Relaxed structures: In

The outermost plane of In on both faces of a (100) film of In was replaced by Al, Ag or Sn. The film has 5 atoms in its cell. They relaxed, at the in-plane lattice that an earlier step gave it.

A (100) film of In, about 8 Å thick, relaxed in PBEsol (VASP):
5
Lattice="3.3613 0 0 0 4.5098 0 0 0 19.7026" pbc="T T F"
In 1.681 2.255 6.635
In 0 0 8.209
In 1.681 2.255 9.851
In 0 0 11.494
In 1.681 2.255 13.067

A (100) film of In, about 8 Å thick, with Al for the outermost In, relaxed in PBEsol (VASP):
5
Lattice="3.3613 0 0 0 4.5098 0 0 0 19.4299" pbc="T T F"
Al 1.681 2.255 6.892
In 0 0 7.757
In 1.681 2.255 9.715
In 0 0 11.673
Al 1.681 2.255 12.538

A (100) film of In, about 8 Å thick, with Ag for the outermost In, relaxed in PBEsol (VASP):
5
Lattice="3.3613 0 0 0 4.5098 0 0 0 19.4299" pbc="T T F"
Ag 1.681 2.255 6.962
In 0 0 7.465
In 1.681 2.255 9.715
In 0 0 11.965
Ag 1.681 2.255 12.468

A (100) film of In, about 8 Å thick, with Sn for the outermost In, relaxed in PBEsol (VASP):
5
Lattice="3.3613 0 0 0 4.5098 0 0 0 19.4299" pbc="T T F"
Sn 1.681 2.255 6.705
In 0 0 8.122
In 1.681 2.255 9.715
In 0 0 11.308
Sn 1.681 2.255 12.724
